Relaxed structures: ZrOS

Hydrostatic pressure was applied to ZrOS. The atoms and the lattice relaxed at each pressure.

ZrOS (P-4m2), at 5 GPa, relaxed in PBEsol (VASP) (doubtful):
{"group": "P-4m2", "cell": {"a": 3.769, "c": 7.116}, "sites": [["O", "2g", 0, 0.5, 0.6102], ["S", "2g", 0, 0.5, 0.1995], ["Zr", "1a", 0, 0, 0], ["Zr", "1c", 0.5, 0.5, 0.5]]}

ZrOS (P-4m2), at 10 GPa, relaxed in PBEsol (VASP):
{"group": "P-4m2", "cell": {"a": 3.88, "c": 6.099}, "sites": [["O", "2g", 0, 0.5, 0.6526], ["S", "2g", 0, 0.5, 0.2109], ["Zr", "1a", 0, 0, 0], ["Zr", "1c", 0.5, 0.5, 0.5]]}

ZrOS (P-4m2), at 15 GPa, relaxed in PBEsol (VASP):
{"group": "P-4m2", "cell": {"a": 3.879, "c": 5.86}, "sites": [["O", "2g", 0, 0.5, 0.6699], ["S", "2g", 0, 0.5, 0.2157], ["Zr", "1a", 0, 0, 0], ["Zr", "1c", 0.5, 0.5, 0.5]]}
